Relaxed structures: GaAs

In GaAs, one Ga atom in 18 was replaced by In or Hg. All runs used one cell of 36 atoms, in which the atoms and the lattice relaxed.

In substituting for Ga in GaAs (P63mc), 1 in 18, relaxed in r2SCAN:
{"group": "R3m", "cell": {"a": 12.033, "c": 19.846}, "sites": [["As", "3a", 0, 0, 0.236], ["As", "3a", 0, 0, 0.5693], ["As", "3a", 0, 0, 0.9091], ["As", "9b", 0.0996, 0.5498, 0.3997], ["As", "9b", 0.1104, 0.5552, 0.7367], ["As", "9b", 0.1108, 0.5554, 0.0692], ["As", "18c", 0.0009, 0.3335, 0.902], ["Ga", "3a", 0, 0, 0.1114], ["Ga", "3a", 0, 0, 0.4445], ["Ga", "9b", 0.1093, 0.5546, 0.2761], ["Ga", "9b", 0.1096, 0.5548, 0.6127], ["Ga", "9b", 0.1109, 0.5555, 0.9444], ["Ga", "18c", 0.0002, 0.3349, 0.7777], ["In", "3a", 0, 0, 0.7779]]}

In substituting for Ga in GaAs (P63mc), 1 in 18, relaxed in PBEsol:
{"group": "R3m", "cell": {"a": 12.015, "c": 19.808}, "sites": [["As", "3a", 0, 0, 0.236], ["As", "3a", 0, 0, 0.5693], ["As", "3a", 0, 0, 0.9091], ["As", "9b", 0.0998, 0.5499, 0.3997], ["As", "9b", 0.1105, 0.5552, 0.7368], ["As", "9b", 0.1109, 0.5554, 0.0692], ["As", "18c", 0.0009, 0.3335, 0.902], ["Ga", "3a", 0, 0, 0.1113], ["Ga", "3a", 0, 0, 0.4445], ["Ga", "9b", 0.1094, 0.5547, 0.2761], ["Ga", "9b", 0.1095, 0.5548, 0.6127], ["Ga", "9b", 0.1109, 0.5555, 0.9444], ["Ga", "18c", 0.0001, 0.3348, 0.7778], ["In", "3a", 0, 0, 0.7778]]}

Hg substituting for Ga in GaAs (P63mc), 1 in 18, relaxed in r2SCAN:
{"group": "R3m", "cell": {"a": 12.005, "c": 19.898}, "sites": [["As", "3a", 0, 0, 0.2424], ["As", "3a", 0, 0, 0.5692], ["As", "3a", 0, 0, 0.9027], ["As", "9b", 0.1009, 0.5505, 0.7322], ["As", "9b", 0.1099, 0.555, 0.0703], ["As", "9b", 0.1105, 0.5552, 0.4023], ["As", "18c", 0.0003, 0.335, 0.9016], ["Ga", "3a", 0, 0, 0.4447], ["Ga", "3a", 0, 0, 0.7782], ["Ga", "9b", 0.1082, 0.5541, 0.6098], ["Ga", "9b", 0.1105, 0.5553, 0.2777], ["Ga", "9b", 0.111, 0.222, 0.2801], ["Ga", "18c", 0.0009, 0.3336, 0.1111], ["Hg", "3a", 0, 0, 0.1133]]}

Hg substituting for Ga in GaAs (P63mc), 1 in 18, relaxed in PBEsol:
{"group": "R3m", "cell": {"a": 11.982, "c": 19.857}, "sites": [["As", "3a", 0, 0, 0.2359], ["As", "3a", 0, 0, 0.5694], ["As", "3a", 0, 0, 0.9084], ["As", "9b", 0.1019, 0.551, 0.3989], ["As", "9b", 0.1099, 0.555, 0.737], ["As", "9b", 0.1104, 0.5552, 0.069], ["As", "18c", 0.0003, 0.3351, 0.5683], ["Ga", "3a", 0, 0, 0.1114], ["Ga", "3a", 0, 0, 0.4449], ["Ga", "9b", 0.1082, 0.5541, 0.2764], ["Ga", "9b", 0.1105, 0.5553, 0.9444], ["Ga", "9b", 0.1109, 0.2218, 0.9469], ["Ga", "18c", 0.001, 0.3335, 0.7777], ["Hg", "3a", 0, 0, 0.7797]]}
